Crystal record: Hf3ZrTi2Au3Cu3 (Cmm2)

This crystal was built from HfTiAuCu (P4mm) by replacing 33.3% of the Ti by Zr in an ordered pattern.

We optimised the atoms and lattice with plane-wave r2SCAN, keeping the symmetry. For comparison we relaxed it with the hybrid HSE06, PBEsol and the machine-learned potential SevenNet-0.

Computing times, on virtual CPUs of a shared AMD EPYC server
Method | k-points | One run
r2SCAN | 7×5×7 | 2.9 min on 1 CPU
PBEsol | 7×5×7 | 2 min on 1 CPU
r2SCAN+rVV10 | 7×5×7 | 1.7 min on 1 CPU
HSE06 | 7×5×7 | 79 s on 16 CPUs
SevenNet-0 | n/a | under 1 s on 1 CPU
One run is the wall time to compute the 12-atom cell from scratch, at fixed geometry with those k-points, plus any analysis of its bands, orbitals and charges, which differs between methods.

HSE06 tends to make a metal's bands too wide and its moments too large, so a GGA is often nearer to measurement. The density of states is a broadened average over interpolated bands, and can be 20% or more from the value at the Fermi level itself.

Property | Method and value
Formation energy (eV/atom) | r2SCAN gives −0.344, HSE06 gives −0.328, PBEsol gives −0.340, SevenNet-0 gives −0.327
Volume per atom (Å³) | r2SCAN gives 17.28, HSE06 gives 17.42, PBEsol gives 16.88, SevenNet-0 gives 17.33
Bulk modulus (GPa) | PBEsol gives 148
Density of states within 0.4 eV of E_F (states/eV per atom) | r2SCAN gives 0.52, HSE06 gives 0.42, PBEsol gives 0.55
Shear modulus (GPa) | PBEsol gives 65
Debye temperature from elasticity (K) | PBEsol gives 298

It has no band gap in r2SCAN. It has none in HSE06 either.

At 0 K, r2SCAN finds no imaginary vibration at the zone centre, though SevenNet-0 finds a vibration that is very soft or unstable. Its r2SCAN energy of mixing from HfTiAuCu and HfZrAuCu in the P4mm structure is +9 meV/atom.

data_Hf3ZrTi2Au3Cu3
_symmetry_space_group_name_H-M 'Cmm2'
_symmetry_Int_Tables_number 35
_cell_length_a 4.714
_cell_length_b 14.151
_cell_length_c 6.217
_cell_angle_alpha 90
_cell_angle_beta 90
_cell_angle_gamma 90
loop_
_atom_site_label
_atom_site_fract_x
_atom_site_fract_y
_atom_site_fract_z
Zr1 0 0.5 0.296
Ti1 0 0.1672 0.2879
Cu1 0 0.5 0.7671
Cu2 0 0.1648 0.7581
Hf1 0 0 0.9933
Hf2 0 0.3307 0.9945
Au1 0 0 0.5338
Au2 0 0.3283 0.5282